Monoclinic Fe5Pt2Ni5 from first principles

The starting structure is a calculated one from the Alexandria database (agm005647708).

PBEsol: plane-wave DFT (VASP), gave the structure
MACE-MPA-0: machine-learned potential, relaxed for itself
r2SCAN: meta-GGA DFT (VASP), at the PBEsol geometry

Computing times, on virtual CPUs of a shared Intel Xeon server
Method | k-points | One run
PBEsol (VASP) | 10×10×5 | not given
r2SCAN (VASP) | 10×10×5 | not given
MACE-MPA-0 | n/a | under 1 s on 1 CPU
PBEsol+DMFT (w2dynamics) | 10×10×10 | 41 min on 16 CPUs
One run is the wall time to compute the 12-atom cell from scratch, at fixed geometry with those k-points, plus any analysis of its bands, orbitals and charges, which differs between methods. DMFT's k-points and times are for primitive cells, which can have fewer atoms, and one run covers its bands and all the iterations of its loop.

The density of states is a broadened average over interpolated bands, and can be 20% or more from the value at the Fermi level itself. The spins were started parallel, and another order may lie lower. The k-mesh alone can make changes of about 3% in the density of states, so its trend here is hardly resolved.

The crystal is monoclinic (C2/m). Its primitive cell in POSCAR format:
Fe5Pt2Ni5
1.0
5.4431 -1.812 -0.01
5.4431 1.812 -0.01
-3.6117 0 7.0834
Fe Ni Pt
5 5 2
Direct
0 0 0
0.0837 0.0837 0.7631
0.9163 0.9163 0.2369
0.2444 0.2444 0.2365
0.7556 0.7556 0.7635
0.5 0.5 0.5
0.3324 0.3324 0
0.6676 0.6676 0
0.4231 0.4231 0.7622
0.5769 0.5769 0.2378
0.1616 0.1616 0.5036
0.8384 0.8384 0.4964

At 0 K, MACE-MPA-0 finds no imaginary vibration in a supercell of 48 atoms.

Property | PBEsol | MACE-MPA-0 | r2SCAN
Formation energy (eV/atom) | −0.078 | −0.093 | n/a
Spin moment per atom (μB) | 1.43 | n/a | 1.59
Volume per atom (Å³) | 11.63 | 12.31 | n/a
Bulk modulus (GPa) | n/a | 198 | n/a
Density of states within 0.4 eV of E_F (states/eV per atom) | 0.97 | n/a | 0.65

It has no band gap in PBEsol, and the states at the Fermi level are mainly Fe d and Ni d. The force field EAM has no result, as it relaxes the crystal to another structure. Dynamical mean-field theory (PBEsol+DMFT in w2dynamics; U = 6.6 eV and J = 0.82 eV on Fe d; U = 8.5 eV and J = 0.93 eV on Ni d) describes the paramagnet at 600 K. Such results depend on U and J. The paramagnet is a bad metal, in which d electrons of Fe scatter too strongly to form quasiparticles, so it has no mass enhancement. It has unscreened d moments of up to 2.3 μB.